Relaxed structures: Fe3Ge

In Fe3Ge, one Ge atom in 6 was replaced by Li, Cu or Pb. All runs used one cell of 24 atoms, in which the atoms and the lattice relaxed.

Fe3Ge (P63/mmc), spin-polarized, relaxed in HSE03:
{"group": "P6_3/mmc", "cell": {"a": 5.232, "c": 4.447}, "sites": [["Fe", "6h", 0.161, 0.3221, 0.75], ["Ge", "2c", "1/3", "2/3", 0.25]]}

Li substituting for Ge in Fe3Ge (P63/mmc), 1 in 6, spin-polarized, relaxed in r2SCAN:
{"group": "R32", "cell": {"a": 8.963, "c": 12.638}, "sites": [["Fe", "9d", 0, 0.5128, 0], ["Fe", "9e", 0, 0.8307, 0.5], ["Fe", "18f", 0.0008, 0.8254, 0.1633], ["Fe", "18f", 0.0012, 0.5036, 0.6671], ["Ge", "6c", 0, 0, 0.3308], ["Ge", "9e", 0, 0.335, 0.5], ["Li", "3a", 0, 0, 0]]}

Li substituting for Ge in Fe3Ge (P63/mmc), 1 in 6, spin-polarized, relaxed in PBEsol:
{"group": "R32", "cell": {"a": 8.767, "c": 12.346}, "sites": [["Fe", "9d", 0, 0.5048, 0], ["Fe", "9e", 0, 0.8295, 0.5], ["Fe", "18f", 0.0012, 0.8285, 0.1659], ["Fe", "18f", 0.0013, 0.5068, 0.6671], ["Ge", "6c", 0, 0, 0.3325], ["Ge", "9e", 0, 0.3361, 0.5], ["Li", "3a", 0, 0, 0]]}

Li substituting for Ge in Fe3Ge (P63/mmc), 1 in 6, spin-polarized, relaxed in HSE03 (doubtful: the cells may differ in a second way, such as a distortion that only some of them made, so their differences needn't come from the stated change):
{"group": "R32", "cell": {"a": 9.204, "c": 12.747}, "sites": [["Fe", "9d", 0, 0.5293, 0], ["Fe", "9e", 0, 0.839, 0.5], ["Fe", "18f", 0.0007, 0.8223, 0.1571], ["Fe", "18f", 0.0037, 0.497, 0.6679], ["Ge", "6c", 0, 0, 0.3248], ["Ge", "9e", 0, 0.3352, 0.5], ["Li", "3a", 0, 0, 0]]}

Li substituting for Ge in Fe3Ge (P63/mmc), 1 in 6, spin-polarized, relaxed in HSE06:
{"group": "R32", "cell": {"a": 9.058, "c": 13.23}, "sites": [["Fe", "9d", 0, 0.8316, 0], ["Fe", "9e", 0, 0.5137, 0.5], ["Fe", "18f", 0.0015, 0.5021, 0.1679], ["Fe", "18f", 0.0027, 0.8291, 0.666], ["Ge", "6c", 0, 0, 0.1677], ["Ge", "9d", 0, 0.3372, 0], ["Li", "3b", 0, 0, 0.5]]}

Cu substituting for Ge in Fe3Ge (P63/mmc), 1 in 6, spin-polarized, relaxed in r2SCAN:
{"group": "R32", "cell": {"a": 8.951, "c": 12.632}, "sites": [["Cu", "3b", 0, 0, 0.5], ["Fe", "9d", 0, 0.8306, 0], ["Fe", "9e", 0, 0.5145, 0.5], ["Fe", "18f", 0.0002, 0.826, 0.6628], ["Fe", "18f", 0.0016, 0.5025, 0.1669], ["Ge", "6c", 0, 0, 0.1695], ["Ge", "9d", 0, 0.3336, 0]]}

Cu substituting for Ge in Fe3Ge (P63/mmc), 1 in 6, spin-polarized, relaxed in PBEsol:
{"group": "R32", "cell": {"a": 8.759, "c": 12.346}, "sites": [["Cu", "3b", 0, 0, 0.5], ["Fe", "9d", 0, 0.8289, 0], ["Fe", "9e", 0, 0.505, 0.5], ["Fe", "18f", 0.0007, 0.8292, 0.6657], ["Fe", "18f", 0.0015, 0.5062, 0.1669], ["Ge", "6c", 0, 0, 0.1674], ["Ge", "9d", 0, 0.3351, 0]]}

Cu substituting for Ge in Fe3Ge (P63/mmc), 1 in 6, spin-polarized, relaxed in HSE03:
{"group": "R32", "cell": {"a": 9.056, "c": 13.239}, "sites": [["Cu", "3a", 0, 0, 0], ["Fe", "9d", 0, 0.5146, 0], ["Fe", "9e", 0, 0.831, 0.5], ["Fe", "18f", 0.0015, 0.5013, 0.6674], ["Fe", "18f", 0.0021, 0.8296, 0.1659], ["Ge", "6c", 0, 0, 0.3326], ["Ge", "9e", 0, 0.3355, 0.5]]}

Cu substituting for Ge in Fe3Ge (P63/mmc), 1 in 6, spin-polarized, relaxed in HSE06:
{"group": "R32", "cell": {"a": 9.051, "c": 13.23}, "sites": [["Cu", "3b", 0, 0, 0.5], ["Fe", "9d", 0, 0.8314, 0], ["Fe", "9e", 0, 0.5149, 0.5], ["Fe", "18f", 0.0014, 0.501, 0.1676], ["Fe", "18f", 0.0023, 0.8298, 0.666], ["Ge", "6c", 0, 0, 0.1674], ["Ge", "9d", 0, 0.3358, 0]]}

Pb substituting for Ge in Fe3Ge (P63/mmc), 1 in 6, spin-polarized, relaxed in r2SCAN:
{"group": "R32", "cell": {"a": 9.097, "c": 12.811}, "sites": [["Fe", "9d", 0, 0.8298, 0], ["Fe", "9e", 0, 0.4977, 0.5], ["Fe", "18f", 0.0032, 0.8227, 0.6727], ["Fe", "18f", 0.0088, 0.5157, 0.8319], ["Ge", "6c", 0, 0, 0.1648], ["Ge", "9d", 0, 0.3361, 0], ["Pb", "3b", 0, 0, 0.5]]}

Pb substituting for Ge in Fe3Ge (P63/mmc), 1 in 6, spin-polarized, relaxed in PBEsol:
{"group": "R32", "cell": {"a": 8.867, "c": 12.56}, "sites": [["Fe", "9d", 0, 0.831, 0], ["Fe", "9e", 0, 0.5003, 0.5], ["Fe", "18f", 0.002, 0.8241, 0.6718], ["Fe", "18f", 0.0089, 0.511, 0.8318], ["Ge", "6c", 0, 0, 0.1656], ["Ge", "9d", 0, 0.3354, 0], ["Pb", "3b", 0, 0, 0.5]]}

Pb substituting for Ge in Fe3Ge (P63/mmc), 1 in 6, spin-polarized, relaxed in HSE03 (doubtful: the cells may differ in a second way, such as a distortion that only some of them made, so their differences needn't come from the stated change):
{"group": "R32", "cell": {"a": 9.347, "c": 12.878}, "sites": [["Fe", "9d", 0, 0.8192, 0], ["Fe", "9e", 0, 0.4877, 0.5], ["Fe", "18f", 0.0071, 0.8292, 0.6774], ["Fe", "18f", 0.0111, 0.5203, 0.8338], ["Ge", "6c", 0, 0, 0.16], ["Ge", "9d", 0, 0.339, 0], ["Pb", "3b", 0, 0, 0.5]]}

Pb substituting for Ge in Fe3Ge (P63/mmc), 1 in 6, spin-polarized, relaxed in HSE06 (doubtful: the cells may differ in a second way, such as a distortion that only some of them made, so their differences needn't come from the stated change):
{"group": "R32", "cell": {"a": 9.351, "c": 12.871}, "sites": [["Fe", "9d", 0, 0.4876, 0], ["Fe", "9e", 0, 0.819, 0.5], ["Fe", "18f", 0.007, 0.8292, 0.1777], ["Fe", "18f", 0.011, 0.5202, 0.3336], ["Ge", "6c", 0, 0, 0.34], ["Ge", "9e", 0, 0.3393, 0.5], ["Pb", "3a", 0, 0, 0]]}
